Tetragonal HfCrPd6 from first principles

This crystal was built from HfCrPt6 (P4/mmm) by replacing Pt by Pd.

Method
We optimised the atoms and lattice with plane-wave PBEsol in VASP, keeping the symmetry. For comparison we relaxed it with the machine-learned potential MACE-MPA-0 and r2SCAN (VASP).

Computing times, on virtual CPUs of a shared Intel Xeon server
Method | k-points | One run
PBEsol (VASP) | 9×9×5 | not given
r2SCAN (VASP) | 9×9×5 | not given
r2SCAN-L (VASP) | 9×9×5 | not given
MACE-MPA-0 | n/a | under 1 s on 1 CPU
PBEsol+DMFT (w2dynamics) | 10×10×4 | 11 min on 16 CPUs
One run is the wall time to compute the 8-atom cell from scratch, at fixed geometry with those k-points, plus any analysis of its bands, orbitals and charges, which differs between methods. DMFT's k-points and times are for primitive cells, which can have fewer atoms, and one run covers its bands and all the iterations of its loop.

The anisotropy is the energy with the spins across an axis, as a mean over such directions, less that with them along it. Here that axis is the crystal's main axis of symmetry. It is the spin-orbit part alone, with no dipolar or shape energy, for a perfectly ordered crystal at 0 K, from the magnetic force theorem on a finer k-mesh than the one listed (in the first method, 17×17×8). In tests on 17 metals, PBEsol gave the measured sign for 16, but came within a factor of two for only 10. Bulk HfCrPd6 was computed with parallel spins. At its relaxed geometry under PBEsol, one antiparallel start ends within 15 meV per magnetic atom, so the true order is left open.

Properties
Property | PBEsol | MACE-MPA-0 | r2SCAN
Formation energy (eV/atom) | −0.474 | −0.483 | −0.528
Spin moment per atom (μB) | 0.35 | n/a | 0.42
Volume per atom (Å³) | 14.84 | 15.79 | 15.36
Magnetocrystalline anisotropy (positive for an easy axis), in meV/atom | −0.003 | n/a | n/a

It has no band gap in PBEsol, and the states at the Fermi level are mainly Pd d and Cr d. Dynamical mean-field theory (PBEsol+DMFT in w2dynamics; U = 4.5 eV and J = 0.7 eV on Cr d; U = 5.1 eV and J = 0.7 eV on Pd d) describes the paramagnet at 600 K. Such results depend on U and J. The paramagnet is a bad metal, in which d electrons of Cr scatter too strongly to form quasiparticles, so it has no mass enhancement. It has unscreened d moments of up to 4.1 μB.

Stability
At 0 K, MACE-MPA-0 finds no imaginary vibration in a supercell of 32 atoms.

Structure
The crystal is tetragonal (P4/mmm). Its primitive cell in extended XYZ format, in Å:
8
Lattice="3.9047 0 0 0 3.9047 0 0 0 7.787" pbc="T T T"
Cr 0 0 3.893
Hf 0 0 0
Pd 1.952 1.952 0
Pd 1.952 1.952 3.893
Pd 0 1.952 1.977
Pd 0 1.952 5.81
Pd 1.952 0 1.977
Pd 1.952 0 5.81